Relaxed structures: Ge2VF8

One point defect at a time was put into Ge2VF8: F vacancy (next to 1 Ge); Li interstitial. The perfect cell has 33 atoms. Its lattice was held, and the atoms relaxed.

Ge2VF8 (C2/m), spin-polarized, relaxed in r2SCAN+D3(BJ):
{"group": "C2/m", "cell": {"a": 13.621, "b": 5.29, "c": 4.903, "beta": 106.59}, "sites": [["F", "4i", 0.0937, 0, 0.8193], ["F", "4i", 0.2279, 0.5, 0.6064], ["F", "8j", 0.0742, 0.2555, 0.2504], ["Ge", "4i", 0.1821, 0.5, 0.2266], ["V", "2a", 0, 0, 0]]}

Ge2VF8 (C2/m), spin-polarized, relaxed in r2SCAN+D3(BJ)-ATM:
{"group": "C2/m", "cell": {"a": 13.662, "b": 5.292, "c": 4.92, "beta": 106.76}, "sites": [["F", "4i", 0.0929, 0, 0.8185], ["F", "4i", 0.2279, 0.5, 0.6059], ["F", "8j", 0.0746, 0.2555, 0.2493], ["Ge", "4i", 0.1822, 0.5, 0.227], ["V", "2a", 0, 0, 0]]}

A neutral F vacancy (next to 1 Ge) in Ge2VF8 (C2/m), 33-atom cell, spin-polarized, relaxed in r2SCAN+D3(BJ):
32
Lattice="-1.301 -5.2905 4.7273 5.5077 2.6452 4.5847 -8.1098 2.6452 4.8698" pbc="T T T"
V 0.13 -0.043 0.325
F -1.739 -1.387 3.538
F -1.878 1.342 3.46
F 0.361 0.048 4.029
V -1.281 0.087 4.732
Ge 0.791 -2.519 5.504
F -2.855 0.016 5.502
F 3.926 2.659 5.467
Ge 0.792 2.853 5.497
F -0.673 1.52 5.837
Ge -6.196 -0.27 5.907
F 2.98 -0.076 5.919
F -0.605 -1.243 5.988
F -0.473 -3.878 6.118
F -4.824 -2.764 6.439
F -7.228 1.362 6.447
F 1.409 -2.354 7.193
F 1.179 2.695 7.235
F -5.966 -0.609 7.649
Ge 2.396 -0.069 7.836
Ge -4.844 -2.78 8.245
F -3.431 -1.386 8.285
F 3.747 -1.292 8.286
F -1.6 0.387 8.498
F -4.15 1.298 8.564
Ge -4.921 3.032 8.84
F -3.112 3.605 8.833
F -7.819 -2.761 8.914
V -2.998 0.019 9.512
F -4.388 -0.416 10.518
F -1.912 -1.176 10.589
F -2.423 1.458 10.654

A neutral F vacancy (next to 1 Ge) in Ge2VF8 (C2/m), 33-atom cell, spin-polarized, relaxed in rVV10:
32
Lattice="-1.1021 -5.3707 4.6595 5.5365 2.6853 4.7587 -7.7406 2.6853 4.5603" pbc="T T T"
F -1.542 1.366 3.346
F -1.591 -1.381 3.476
F 0.62 -0.045 4.113
V -1.121 0.088 4.689
V -7.534 2.624 4.887
F -2.775 0.149 5.37
Ge 0.98 -2.462 5.556
Ge -5.803 -0.36 5.59
F 4.004 2.596 5.619
Ge 0.987 2.881 5.575
F -0.511 1.512 5.859
F -0.596 -1.294 5.997
F 2.952 -0.076 5.991
F -0.236 -4.002 6.116
F -4.354 -2.848 6.061
F -6.783 1.374 6.154
F 1.505 -2.263 7.354
F -5.557 -0.723 7.395
F 1.295 2.82 7.392
Ge -4.395 -2.795 7.944
F -2.922 -1.358 7.998
Ge 2.54 -0.115 8.021
F -3.718 1.319 8.274
F 4.005 -1.336 8.418
F -1.079 0.434 8.421
F -7.129 -2.779 8.567
Ge -4.458 3.128 8.59
F -2.561 3.684 8.602
V -2.596 0.03 9.296
F -4.08 -0.459 10.217
F -1.581 -1.181 10.462
F -2.111 1.475 10.515

A neutral F vacancy (next to 1 Ge) in Ge2VF8 (C2/m), 33-atom cell, spin-polarized, relaxed in r2SCAN+D3(BJ)-ATM:
32
Lattice="-1.3123 -5.2918 4.7418 5.5171 2.6459 4.5882 -8.1418 2.6459 4.8954" pbc="T T T"
V 0.135 -0.044 0.325
F -1.896 1.343 3.474
F -1.748 -1.389 3.551
F 0.351 0.054 4.028
V -1.287 0.088 4.741
Ge 0.793 -2.519 5.513
F -2.857 0.012 5.517
F 3.946 2.666 5.481
Ge 0.783 2.856 5.511
F -0.678 1.521 5.845
Ge -6.231 -0.275 5.938
F 2.983 -0.075 5.94
F -0.602 -1.24 5.995
F -0.471 -3.878 6.125
F -4.856 -2.765 6.471
F -7.255 1.362 6.474
F 1.411 -2.356 7.203
F 1.167 2.7 7.249
F -6.003 -0.615 7.681
Ge 2.399 -0.074 7.852
Ge -4.875 -2.783 8.276
F -3.467 -1.386 8.317
F 3.751 -1.296 8.3
F -1.639 0.393 8.521
F -4.19 1.3 8.603
F -7.863 -2.771 8.948
Ge -4.951 3.035 8.887
F -3.142 3.606 8.87
V -3.029 0.019 9.543
F -1.934 -1.176 10.612
F -4.414 -0.417 10.556
F -2.451 1.459 10.685

A neutral Li interstitial in Ge2VF8 (C2/m), 33-atom cell, spin-polarized, relaxed in r2SCAN+D3(BJ):
34
Lattice="-1.301 -5.2905 4.7273 5.5077 2.6452 4.5847 -8.1098 2.6452 4.8698" pbc="T T T"
V -0.049 0.064 0.365
F -1.751 1.389 3.591
F -2.252 -1.295 3.906
F 0.103 -0.221 4.198
V -1.437 -0.01 4.995
Ge 0.665 2.788 5.491
F -2.985 0.551 5.609
F 3.875 2.419 5.644
Ge -6.216 -0.114 5.711
F -0.555 1.388 6.066
F -0.912 -3.926 6.301
F -1.175 -1.245 6.298
F 2.409 -0.055 6.324
F -4.15 -2.759 6.383
F -7.28 1.432 6.374
F -4.755 3.198 6.474
Li -2.18 -2.665 6.942
F 1.283 2.918 7.189
F 1.461 -2.447 7.294
F -5.784 -0.575 7.395
Ge 1.868 -0.112 8.02
Ge -4.759 -2.862 8.106
F -3.796 1.385 8.218
F -3.281 -1.426 8.338
Ge -4.846 2.939 8.417
F 3.428 -1.219 8.55
F -3.173 3.869 8.58
F -1.233 0.315 8.686
F -7.996 -2.506 9.003
V -2.852 0.091 9.448
Ge -6.485 -0.3 10.416
F -4.553 -0.091 10.433
F -2.407 1.614 10.57
F -1.973 -1.222 10.694

A neutral Li interstitial in Ge2VF8 (C2/m), 33-atom cell, spin-polarized, relaxed in rVV10:
34
Lattice="-1.1021 -5.3707 4.6595 5.5365 2.6853 4.7587 -7.7406 2.6853 4.5603" pbc="T T T"
V 0.071 0.016 0.211
F -1.579 1.42 3.384
F -1.848 -1.325 3.597
F 0.473 -0.047 4.015
V -1.148 0.013 4.768
F -2.798 0.389 5.39
F 3.924 2.568 5.61
Ge 1.499 -2.922 5.726
Ge -5.736 -0.212 5.711
Ge 0.951 2.845 5.701
F -6.916 1.432 6.026
F -0.436 1.437 5.973
F -0.602 -3.92 6.091
F -0.794 -1.281 6.057
F -4.395 -2.791 6.284
F -4.514 3.274 6.346
F 2.373 -0.075 6.353
Li -1.743 -2.632 6.954
F -5.586 -0.446 7.532
F 1.43 -2.476 7.575
F 1.215 3.05 7.58
F -3.288 1.348 8.004
Ge -4.584 -3.002 8.138
F -2.813 -1.39 8.056
Ge 2.24 -0.18 8.189
F 3.872 -1.335 8.337
Ge -4.369 2.992 8.322
F -2.599 3.895 8.311
F -0.767 0.277 8.534
F -7.158 -2.553 8.606
V -2.415 0.065 9.234
F -4.047 -0.091 10.159
F -1.647 -1.238 10.519
F -1.98 1.536 10.456

A neutral Li interstitial in Ge2VF8 (C2/m), 33-atom cell, spin-polarized, relaxed in r2SCAN+D3(BJ)-ATM:
34
Lattice="-1.3123 -5.2918 4.7418 5.5171 2.6459 4.5882 -8.1418 2.6459 4.8954" pbc="T T T"
V -0.05 0.066 0.366
F -1.76 1.388 3.608
F -2.268 -1.294 3.926
F 0.09 -0.223 4.222
V -1.452 -0.01 5.016
Ge 0.647 2.788 5.5
F -3 0.556 5.626
F 3.88 2.428 5.642
Ge -6.257 -0.113 5.735
F -0.568 1.387 6.088
F -0.926 -3.926 6.318
F -1.196 -1.243 6.321
F 2.414 -0.049 6.339
F -4.156 -2.76 6.41
F -7.322 1.431 6.401
F -4.775 3.196 6.502
Li -2.201 -2.668 6.96
F 1.28 2.921 7.192
F 1.466 -2.444 7.3
F -5.818 -0.573 7.415
Ge 1.871 -0.117 8.034
Ge -4.778 -2.866 8.127
F -3.822 1.384 8.251
F -3.308 -1.425 8.369
Ge -4.87 2.944 8.446
F 3.434 -1.218 8.561
F -3.197 3.872 8.607
F -1.258 0.313 8.719
F -8.036 -2.512 9.05
V -2.878 0.089 9.48
Ge -6.512 -0.307 10.451
F -4.582 -0.093 10.464
F -2.434 1.612 10.603
F -2 -1.227 10.724
